Relaxed structures: Sn6C5

In Sn6C5, every Sn atom was replaced by Si, Ge or Pb. Each began in the structure of Sn6C5, and the atoms and the lattice relaxed within its symmetry.

Sn6C5 (C2/m), relaxed in PBEsol (GPAW):
{"group": "C2/m", "cell": {"a": 5.909, "b": 10.067, "c": 5.913, "beta": 110.63}, "sites": [["C", "2d", 0, 0.5, 0.5], ["C", "4g", 0, 0.3366, 0], ["C", "4h", 0, 0.1649, 0.5], ["Sn", "4i", 0.2409, 0.5, 0.2642], ["Sn", "8j", 0.2465, 0.33, 0.7483]]}

Pb6C5 (C2/m), held on the lattice of Sn6C5, relaxed in PBEsol (GPAW):
{"group": "C2/m", "cell": {"a": 5.909, "b": 10.067, "c": 5.913, "beta": 110.63}, "sites": [["C", "2d", 0, 0.5, 0.5], ["C", "4g", 0, 0.3351, 0], ["C", "4h", 0, 0.1675, 0.5], ["Pb", "4i", 0.2476, 0.5, 0.2578], ["Pb", "8j", 0.248, 0.1658, 0.2485]]}
